Relaxed structures: MoRuRhCo

One point defect at a time was put into MoRuRhCo: Co-on-Mo antisite (site 1 of 2); Mo vacancy (site 2 of 2); Ru vacancy (next to 2 Co, 4 Mo, 4 Rh and 2 Ru). The perfect cell has 32 atoms. Its lattice was held, and the atoms relaxed.

MoRuRhCo (Pm), relaxed in r2SCAN:
{"group": "Pm", "cell": {"a": 5.329, "b": 4.238, "c": 5.361, "beta": 119.76}, "sites": [["Co", "1b", 0.1654, 0.5, 0.3318], ["Co", "1b", 0.168, 0.5, 0.8339], ["Mo", "1a", 0.3244, 0, 0.6594], ["Mo", "1b", 0.6673, 0.5, 0.3392], ["Rh", "1a", 0.3264, 0, 0.1619], ["Rh", "1a", 0.8421, 0, 0.17], ["Ru", "1a", 0.8428, 0, 0.6728], ["Ru", "1b", 0.6635, 0.5, 0.831]]}

MoRuRhCo (Pm), relaxed in PBEsol:
{"group": "Pm", "cell": {"a": 5.306, "b": 4.22, "c": 5.338, "beta": 119.81}, "sites": [["Co", "1b", 0.1659, 0.5, 0.3327], ["Co", "1b", 0.1682, 0.5, 0.8334], ["Mo", "1a", 0.3249, 0, 0.6601], ["Mo", "1b", 0.6668, 0.5, 0.338], ["Rh", "1a", 0.3261, 0, 0.1617], ["Rh", "1a", 0.8416, 0, 0.1697], ["Ru", "1a", 0.8421, 0, 0.6727], ["Ru", "1b", 0.6644, 0.5, 0.8315]]}

A neutral Co-on-Mo antisite (site 1 of 2) in MoRuRhCo (Pm), 32-atom cell, spin-polarized, relaxed in r2SCAN:
32
Lattice="-2.6979 -4.2378 -4.6367 2.6979 -4.2378 4.6367 -8.0237 0 4.5962" pbc="T T T"
Mo -2.679 -4.25 -1.503
Mo -8.036 -4.235 -1.537
Rh -5.363 -4.244 -1.547
Co -4.018 -6.357 -0.779
Co -1.304 -6.357 -0.771
Co -4.034 -2.119 -0.78
Co -1.341 -2.119 -0.774
Ru -9.362 -4.23 0.707
Rh -6.713 -4.228 0.717
Ru -4.022 -4.236 0.717
Rh -1.329 -4.247 0.729
Ru -5.354 -6.357 1.511
Mo -2.694 -6.357 1.54
Ru -5.369 -2.119 1.538
Mo -2.71 -2.119 1.521
Ru 0.015 -2.119 1.536
Ru 0.04 -6.357 1.558
Rh -8.031 -4.212 3.047
Mo -5.339 -4.241 3.1
Rh -2.665 -4.232 3.09
Mo 0.019 -4.225 3.134
Co -6.704 -6.357 3.843
Co -6.692 -2.119 3.84
Co -4.015 -6.357 3.866
Co -4.001 -2.119 3.86
Ru -6.664 -4.246 5.343
Rh -4.015 -4.248 5.353
Ru -1.324 -4.24 5.354
Rh 1.369 -4.229 5.365
Co -5.359 -6.357 6.128
Mo -5.356 -2.119 6.152
Rh -5.333 -4.263 7.683

A neutral Co-on-Mo antisite (site 1 of 2) in MoRuRhCo (Pm), 32-atom cell, spin-polarized, relaxed in PBEsol:
32
Lattice="-2.6844 -4.2202 -4.6137 2.6844 -4.2202 4.6137 -7.9908 0 4.5775" pbc="T T T"
Mo -7.999 -4.215 -1.533
Rh -5.335 -4.223 -1.518
Mo -2.664 -4.222 -1.499
Co -3.986 -6.33 -0.786
Co -1.321 -6.33 -0.78
Co -1.341 -2.11 -0.764
Ru -9.322 -4.196 0.71
Rh -6.691 -4.202 0.714
Ru -4.012 -4.213 0.717
Rh -1.318 -4.225 0.726
Ru -5.337 -6.33 1.505
Mo -2.687 -6.33 1.54
Ru 0.03 -6.33 1.54
Ru -5.352 -2.11 1.529
Mo -2.689 -2.11 1.522
Ru 0.021 -2.11 1.536
Rh -7.992 -4.194 3.052
Mo -5.315 -4.225 3.08
Rh -2.651 -4.217 3.096
Mo 0.02 -4.218 3.114
Co -6.678 -6.33 3.806
Co -3.995 -6.33 3.822
Co -1.317 -6.33 3.823
Co -6.664 -2.11 3.825
Co -3.987 -2.11 3.84
Ru -6.638 -4.244 5.324
Rh -4.007 -4.239 5.328
Ru -1.327 -4.227 5.331
Rh 1.367 -4.215 5.34
Co -5.338 -6.33 6.119
Mo -5.336 -2.11 6.128
Rh -5.308 -4.247 7.666

A neutral Mo vacancy (site 2 of 2) in MoRuRhCo (Pm), 32-atom cell, spin-polarized, relaxed in r2SCAN:
31
Lattice="-2.6979 -4.2378 -4.6367 2.6979 -4.2378 4.6367 -8.0237 0 4.5962" pbc="T T T"
Mo -8.009 -4.238 -1.507
Rh -5.333 -4.238 -1.535
Co -3.982 -6.312 -0.803
Co -1.397 -6.298 -0.802
Co -3.982 -2.163 -0.803
Co -1.397 -2.178 -0.802
Ru -9.398 -4.238 0.709
Rh -6.694 -4.238 0.712
Ru -4.019 -4.238 0.717
Rh -1.326 -4.238 0.727
Ru -5.348 -6.364 1.529
Mo -2.692 -6.349 1.531
Ru -5.348 -2.112 1.529
Mo -2.692 -2.126 1.531
Ru 0.015 -6.381 1.6
Ru 0.015 -2.094 1.6
Rh -8.047 -4.238 3.074
Mo -5.346 -4.238 3.072
Rh -2.654 -4.238 3.106
Mo 0.027 -4.238 3.129
Co -6.701 -6.359 3.827
Co -3.989 -6.353 3.849
Co -6.701 -2.116 3.827
Co -3.989 -2.123 3.849
Ru -6.7 -4.238 5.347
Rh -4.006 -4.238 5.347
Ru -1.325 -4.238 5.338
Rh 1.38 -4.238 5.371
Mo -5.362 -6.36 6.138
Mo -5.362 -2.116 6.138
Rh -5.34 -4.238 7.709

A neutral Mo vacancy (site 2 of 2) in MoRuRhCo (Pm), 32-atom cell, spin-polarized, relaxed in PBEsol:
31
Lattice="-2.6844 -4.2202 -4.6137 2.6844 -4.2202 4.6137 -7.9908 0 4.5775" pbc="T T T"
Mo -7.97 -4.22 -1.506
Rh -5.297 -4.22 -1.519
Co -1.359 -6.326 -0.802
Co -1.359 -2.114 -0.802
Ru -9.357 -4.22 0.696
Rh -6.659 -4.22 0.702
Ru -3.995 -4.22 0.69
Rh -1.316 -4.22 0.718
Ru -5.332 -6.329 1.526
Mo -2.688 -6.323 1.515
Ru -5.332 -2.112 1.526
Mo -2.688 -2.117 1.515
Ru 0.024 -6.368 1.622
Ru 0.024 -2.072 1.622
Rh -8.026 -4.22 3.074
Mo -5.331 -4.22 3.064
Rh -2.652 -4.22 3.104
Mo 0.015 -4.22 3.124
Co -6.648 -6.331 3.81
Co -3.992 -6.326 3.825
Co -1.306 -6.321 3.796
Co -6.648 -2.109 3.81
Co -3.992 -2.114 3.825
Co -1.306 -2.119 3.796
Ru -6.688 -4.22 5.324
Rh -3.992 -4.22 5.325
Ru -1.333 -4.22 5.322
Rh 1.37 -4.22 5.345
Mo -5.335 -6.334 6.116
Mo -5.335 -2.106 6.116
Rh -5.317 -4.22 7.693

A neutral Ru vacancy (next to 2 Co, 4 Mo, 4 Rh and 2 Ru) in MoRuRhCo (Pm), 32-atom cell, relaxed in r2SCAN:
31
Lattice="-2.6979 -4.2378 -4.6367 2.6979 -4.2378 4.6367 -8.0237 0 4.5962" pbc="T T T"
Mo -2.654 -4.238 -1.558
Mo -8.082 -4.238 -1.466
Rh -5.369 -4.238 -1.532
Co -1.314 -6.385 -0.765
Co -1.314 -2.091 -0.765
Rh -6.715 -4.238 0.703
Ru -4.021 -4.238 0.693
Rh -1.333 -4.238 0.724
Ru -5.351 -6.358 1.541
Mo -2.709 -6.357 1.531
Ru 0.06 -6.397 1.546
Ru -5.351 -2.117 1.541
Mo -2.709 -2.119 1.531
Ru 0.06 -2.079 1.546
Rh -8.045 -4.238 3.073
Mo -5.34 -4.238 3.101
Rh -2.669 -4.238 3.108
Mo 0.02 -4.238 3.1
Co -6.663 -6.337 3.832
Co -1.324 -6.349 3.84
Co -6.663 -2.139 3.832
Co -1.324 -2.127 3.84
Co -4.021 -6.362 3.858
Co -4.021 -2.113 3.858
Ru -6.679 -4.238 5.339
Rh -4.006 -4.238 5.35
Ru -1.324 -4.238 5.361
Rh 1.377 -4.238 5.364
Mo -5.408 -6.383 6.124
Mo -5.408 -2.093 6.124
Rh -5.295 -4.238 7.746

A neutral Ru vacancy (next to 2 Co, 4 Mo, 4 Rh and 2 Ru) in MoRuRhCo (Pm), 32-atom cell, relaxed in PBEsol:
31
Lattice="-2.6844 -4.2202 -4.6137 2.6844 -4.2202 4.6137 -7.9908 0 4.5775" pbc="T T T"
Mo -8.046 -4.22 -1.459
Rh -5.343 -4.22 -1.52
Mo -2.648 -4.22 -1.546
Co -1.317 -6.354 -0.766
Co -1.317 -2.087 -0.766
Rh -6.681 -4.22 0.706
Ru -4.006 -4.22 0.697
Rh -1.325 -4.22 0.726
Ru 0.055 -6.371 1.528
Ru -5.329 -6.333 1.533
Mo -2.689 -6.331 1.528
Ru -5.329 -2.107 1.533
Mo -2.689 -2.109 1.528
Ru 0.055 -2.07 1.528
Rh -8.009 -4.22 3.061
Mo -5.321 -4.22 3.087
Rh -2.658 -4.22 3.097
Mo 0.017 -4.22 3.084
Co -6.64 -6.31 3.815
Co -4.009 -6.335 3.838
Co -1.314 -6.323 3.823
Co -6.64 -2.13 3.815
Co -4.009 -2.105 3.838
Co -1.314 -2.117 3.823
Ru -6.654 -4.22 5.32
Rh -3.99 -4.22 5.33
Ru -1.323 -4.22 5.341
Rh 1.37 -4.22 5.339
Mo -5.377 -6.354 6.1
Mo -5.377 -2.086 6.1
Rh -5.279 -4.22 7.713
